Relaxed structures: LuH3

One point defect at a time was put into LuH3: H vacancy (next to 6 H and 3 Lu); H vacancy (next to 9 H and 3 Lu); O interstitial. The perfect cell has 24 atoms. Its lattice was held, and the atoms relaxed.

LuH3 (P-3c1), relaxed in PBEsol:
{"group": "P-3c1", "cell": {"a": 6.042, "c": 6.301}, "sites": [["H", "2a", 0, 0, 0.25], ["H", "4d", "1/3", "2/3", 0.1862], ["H", "12g", 0.0269, 0.3495, 0.9079], ["Lu", "6f", 0, 0.3363, 0.25]]}

A neutral H vacancy (next to 6 H and 3 Lu) in LuH3 (P-3c1), 24-atom cell, spin-polarized, relaxed in PBEsol:
{"group": "P321", "cell": {"a": 6.042, "c": 6.301}, "sites": [["H", "1b", 0, 0, 0.5], ["H", "2d", "1/3", "2/3", 0.4247], ["H", "2d", "1/3", "2/3", 0.9634], ["H", "6g", 0.0138, 0.695, 0.1585], ["H", "6g", 0.0341, 0.3673, 0.6593], ["Lu", "3e", 0, 0.3329, 0], ["Lu", "3f", 0, 0.6632, 0.5]]}

A neutral H vacancy (next to 9 H and 3 Lu) in LuH3 (P-3c1), 24-atom cell, spin-polarized, relaxed in PBEsol:
{"group": "P3", "cell": {"a": 6.042, "c": 6.301}, "sites": [["H", "1a", 0, 0, 0.2958], ["H", "1a", 0, 0, 0.8322], ["H", "1b", "1/3", "2/3", 0.2229], ["H", "1b", "1/3", "2/3", 0.6829], ["H", "1c", "2/3", "1/3", 0.7365], ["H", "3d", 0.002, 0.2994, 0.5959], ["H", "3d", 0.0307, 0.3666, 0.9144], ["H", "3d", 0.3431, 0.3187, 0.0975], ["H", "3d", 0.3644, 0.3461, 0.4144], ["Lu", "3d", 0.0029, 0.6702, 0.7558], ["Lu", "3d", 0.3334, 0.0009, 0.2553]]}

A neutral O interstitial in LuH3 (P-3c1), 24-atom cell, relaxed in PBEsol:
{"group": "P3", "cell": {"a": 6.042, "c": 6.301}, "sites": [["H", "1a", 0, 0, 0.205], ["H", "1a", 0, 0, 0.9761], ["H", "1b", "1/3", "2/3", 0.2058], ["H", "1b", "1/3", "2/3", 0.6207], ["H", "1c", "2/3", "1/3", 0.3307], ["H", "1c", "2/3", "1/3", 0.7964], ["H", "3d", 0.0145, 0.6888, 0.3917], ["H", "3d", 0.084, 0.4177, 0.9102], ["H", "3d", 0.3419, 0.0225, 0.579], ["H", "3d", 0.3672, 0.3171, 0.0757], ["Lu", "3d", 0.0113, 0.6592, 0.7327], ["Lu", "3d", 0.3443, 0.0037, 0.2435], ["O", "1a", 0, 0, 0.817]]}

A neutral O interstitial in LuH3 (P-3c1), 24-atom cell, relaxed in r2SCAN:
{"group": "P3", "cell": {"a": 6.1, "c": 6.384}, "sites": [["H", "1a", 0, 0, 0.1934], ["H", "1a", 0, 0, 0.9609], ["H", "1b", "1/3", "2/3", 0.2206], ["H", "1b", "1/3", "2/3", 0.6343], ["H", "1c", "2/3", "1/3", 0.323], ["H", "1c", "2/3", "1/3", 0.794], ["H", "3d", 0.0157, 0.6972, 0.3954], ["H", "3d", 0.0869, 0.417, 0.9136], ["H", "3d", 0.3525, 0.0279, 0.5774], ["H", "3d", 0.3743, 0.3154, 0.0734], ["Lu", "3d", 0.0106, 0.656, 0.7352], ["Lu", "3d", 0.344, 0.0056, 0.2441], ["O", "1a", 0, 0, 0.8066]]}
